Relaxed structures: Fe2SeTe

Films of Fe2SeTe with (11-20) faces were cut to different thicknesses. Each has the bulk's composition, and bare surfaces. The in-plane lattice was held at the bulk's, and all atoms relaxed.

The (11-20) surface of Fe2SeTe (P-6m2), 4.0 Å film, spin-polarized, relaxed in PBE (VASP):
8
Lattice="5.057 0 0 0 6.9283 0 0 0 15.0005" pbc="T T F"
Te 0 4.041 5.963
Se 2.529 0.577 6.209
Fe 1.32 2.309 7.5
Fe 3.737 2.309 7.5
Fe 1.32 5.774 7.5
Fe 3.737 5.774 7.5
Se 2.529 4.042 8.792
Te 0 0.577 9.038

The (11-20) surface of Fe2SeTe (P-6m2), 6.0 Å film, spin-polarized, relaxed in PBE (VASP):
12
Lattice="5.057 0 0 0 6.9283 0 0 0 17.0011" pbc="T T F"
Se 2.529 6.774 5.412
Te 0 3.633 6.116
Fe 1.169 5.788 6.937
Fe 3.888 5.788 6.937
Te 0 0.628 8.501
Fe 1.1 3.007 8.501
Fe 3.957 3.007 8.501
Se 2.529 4.819 8.501
Fe 1.169 5.788 10.064
Fe 3.888 5.788 10.064
Te 0 3.633 10.885
Se 2.529 6.774 11.589

The (11-20) surface of Fe2SeTe (P-6m2), 8.0 Å film, spin-polarized, relaxed in PBE (VASP):
16
Lattice="5.057 0 0 0 6.9283 0 0 0 19.0016" pbc="T T F"
Te 0 4.041 5.217
Se 2.529 0.577 5.463
Fe 1.334 2.317 6.761
Fe 3.723 2.317 6.761
Fe 1.334 5.766 6.761
Fe 3.723 5.766 6.761
Se 2.529 4.042 8.106
Te 0 0.577 8.309
Te 0 4.042 10.693
Se 2.529 0.577 10.896
Fe 1.334 2.302 12.241
Fe 3.723 2.302 12.241
Fe 1.334 5.782 12.241
Fe 3.723 5.782 12.241
Se 2.529 4.042 13.539
Te 0 0.577 13.785
